Relaxed structures: TiTaS2Te2

Biaxial strain was applied to a sheet of TiTaS2Te2 in its plane. Positive strain is tensile. Only the atoms relaxed in the strained cells.

A sheet of TiTaS2Te2, relaxed in PBEsol (Quantum ESPRESSO):
6
Lattice="6.0412 0 0 0 3.4464 0 0 0 16.793" pbc="T T F"
Te 2.032 0 6.502
S 5.004 1.723 6.997
Ta 0 0 8.396
Ti 3.021 1.723 8.396
S 1.037 1.723 9.796
Te 4.009 0 10.291

A sheet of TiTaS2Te2, relaxed in LDA (VASP):
6
Lattice="5.9798 0 0 0 3.4162 0 0 0 16.793" pbc="T T F"
Te 2.016 0 6.508
S 4.95 1.708 6.995
Ta 0 0 8.396
Ti 2.99 1.708 8.396
S 1.029 1.708 9.798
Te 3.964 0 10.285

A sheet of TiTaS2Te2, -2% biaxial strain in its plane, relaxed in PBEsol (Quantum ESPRESSO):
6
Lattice="5.9206 0 0 0 3.3776 0 0 0 16.793" pbc="T T F"
Te 1.993 0 6.468
S 4.9 1.689 6.965
Ta 0 0 8.396
Ti 2.96 1.689 8.396
S 1.021 1.689 9.828
Te 3.928 0 10.325

A sheet of TiTaS2Te2, -2% biaxial strain in its plane, relaxed in LDA (VASP):
6
Lattice="5.8602 0 0 0 3.3479 0 0 0 16.793" pbc="T T F"
Te 1.976 0 6.473
S 4.847 1.674 6.962
Ta 0 0 8.396
Ti 2.93 1.674 8.396
S 1.013 1.674 9.831
Te 3.884 0 10.32

A sheet of TiTaS2Te2, -1% biaxial strain in its plane, relaxed in PBEsol (Quantum ESPRESSO):
6
Lattice="5.981 0 0 0 3.4121 0 0 0 16.793" pbc="T T F"
Te 2.013 0 6.486
S 4.952 1.706 6.981
Ta 0 0 8.396
Ti 2.99 1.706 8.396
S 1.029 1.706 9.812
Te 3.968 0 10.307

A sheet of TiTaS2Te2, -1% biaxial strain in its plane, relaxed in LDA (VASP):
6
Lattice="5.92 0 0 0 3.3821 0 0 0 16.793" pbc="T T F"
Te 1.996 0 6.491
S 4.899 1.691 6.978
Ta 0 0 8.396
Ti 2.96 1.691 8.396
S 1.021 1.691 9.815
Te 3.924 0 10.302

A sheet of TiTaS2Te2, +1% biaxial strain in its plane, relaxed in PBEsol (Quantum ESPRESSO):
6
Lattice="6.1018 0 0 0 3.481 0 0 0 16.793" pbc="T T F"
Te 2.051 0 6.517
S 5.055 1.741 7.015
Ta 0 0 8.396
Ti 3.051 1.741 8.396
S 1.047 1.741 9.778
Te 4.051 0 10.276

A sheet of TiTaS2Te2, +1% biaxial strain in its plane, relaxed in LDA (VASP):
6
Lattice="6.0396 0 0 0 3.4504 0 0 0 16.793" pbc="T T F"
Te 2.035 0 6.523
S 5.001 1.725 7.011
Ta 0 0 8.396
Ti 3.02 1.725 8.396
S 1.038 1.725 9.782
Te 4.004 0 10.27

A sheet of TiTaS2Te2, +2% biaxial strain in its plane, relaxed in PBEsol (Quantum ESPRESSO):
6
Lattice="6.1622 0 0 0 3.5155 0 0 0 16.793" pbc="T T F"
Te 2.07 0 6.53
S 5.106 1.758 7.032
Ta 0 0 8.396
Ti 3.081 1.758 8.396
S 1.056 1.758 9.761
Te 4.093 0 10.263

A sheet of TiTaS2Te2, +2% biaxial strain in its plane, relaxed in LDA (VASP):
6
Lattice="6.0994 0 0 0 3.4846 0 0 0 16.793" pbc="T T F"
Te 2.054 0 6.537
S 5.052 1.742 7.028
Ta 0 0 8.396
Ti 3.05 1.742 8.396
S 1.047 1.742 9.765
Te 4.045 0 10.256
